Computed properties of Cs6Se2ICl (P-6m2)

This crystal was built from Cs3OI (P63/mmc) by replacing 50% of the I by Cl in an ordered pattern, then replacing O by Se.

How was it computed?
r2SCAN: meta-GGA DFT (VASP), gave the structure
HSE06@PBE: hybrid DFT (GPAW), at the r2SCAN geometry
PBE: plane-wave DFT (ABINIT), relaxed for itself
mBJ: DFT with a model potential (VASP), at the r2SCAN geometry

Computing times, on virtual CPUs of a shared server
Method | k-points | One run
r2SCAN (VASP) | 4×4×3 | not given
r2SCAN (GPAW) | 4×4×3 | 34 min on 8 CPUs
PBE (ABINIT) | 4×4×3 | not given
mBJ (VASP) | 4×4×3 | not given
HSE06@PBE (GPAW) | 2×2×2 | 3 min on 6 CPUs
One run is the wall time to compute the 10-atom cell from scratch, at fixed geometry with those k-points, plus any analysis of its bands, orbitals and charges, which differs between methods.

A machine-learned potential finds that this structure, once disturbed, distorts and gains at least 85 meV per atom. Spin-orbit coupling is left out of the properties listed below, though the crystal holds I. The formation energy's elemental references include the I2 molecule.

Where are the atoms?
The crystal is hexagonal, P-6m2 (No. 187), with a = 8.436 Å, c = 9.058 Å. Its sites are Se 2g (0, 0, 0.250); Cl 1e (2/3, 1/3, 0); I 1d (1/3, 2/3, 1/2); Cs 3k (0.3426, 0.1713, 1/2), 3j (0.1710, 0.3419, 0). Cs has 2 Cl at 4.22 to 5.11, 2 I at 4.22 to 5.11 and 2 Se at 3.37 Å.

What does the calculation predict?
Property | r2SCAN | HSE06@PBE | PBE | mBJ
Band gap (eV) | 2.10 | 2.56 | 1.65 | 3.71
Formation energy (eV/atom) | −1.399 | n/a | −1.224 | n/a
Volume per atom (Å³) | 55.82 | n/a | 58.50 | n/a

In r2SCAN the gap is indirect; the valence edge is mainly Se p. Local-orbital LDA in the program CP2K disagrees on the volume per atom, giving 48.42 Å³. The machine-learned potential SevenNet-l3i5 has no result, as it relaxes the crystal to another structure.